Crystal record: CaCdMo2O8 (I-4)

The starting structure is that of CdMoO4 (I4_1/a), with half of the Cd replaced by Ca in one ordered arrangement.

Method
The geometry is from PBEsol (GPAW, 800 eV cutoff) under symmetry constraints. Values from the machine-learned potential SevenNet-l3i5 follow a separate relaxation.

Computing times, on virtual CPUs of a shared server
Method | k-points | One run
PBEsol (GPAW) | 7×7×7 | 4.9 min on 8 CPUs
SevenNet-l3i5 | n/a | under 1 s on 1 CPU
One run is the wall time to compute the 12-atom cell from scratch, at fixed geometry with those k-points, plus any analysis of its bands, orbitals and charges, which differs between methods.

Structure
The crystal is tetragonal (I-4). Its primitive cell in fractional coordinates:
a, b, c = 6.681, 6.681, 6.681 Å; α, β, γ = 134.47°, 134.47°, 66.36°
O 0.4345 0.8301 0.0913
O 0.5782 0.9916 0.8977
O 0.0939 0.6805 0.1023
O 0.7389 0.3432 0.9087
O 0.0084 0.9061 0.5866
O 0.6568 0.5655 0.3956
O 0.1699 0.2611 0.6044
O 0.3195 0.4218 0.4134
Ca 0 0 0
Mo 0.25 0.75 0.5
Mo 0.5 0.5 0
Cd 0.75 0.25 0.5

Ca has 8 O at 2.41 to 2.44 Å; Cd has 8 O at 2.39 to 2.42 Å; Mo has 4 O at 1.77 Å.

Properties
Method | Band gap (eV) | Formation energy (eV/atom) | Volume per atom (Å³) | Bulk modulus (GPa)
PBEsol | 2.63 | −2.176 | 12.46 | n/a
SevenNet-l3i5 | n/a | n/a | 13.34 | 80

In PBEsol the gap is indirect; the valence edge is mainly O p; the conduction edge is mainly Mo d.

Stability
At 0 K, SevenNet-l3i5 finds no imaginary vibration at the zone centre.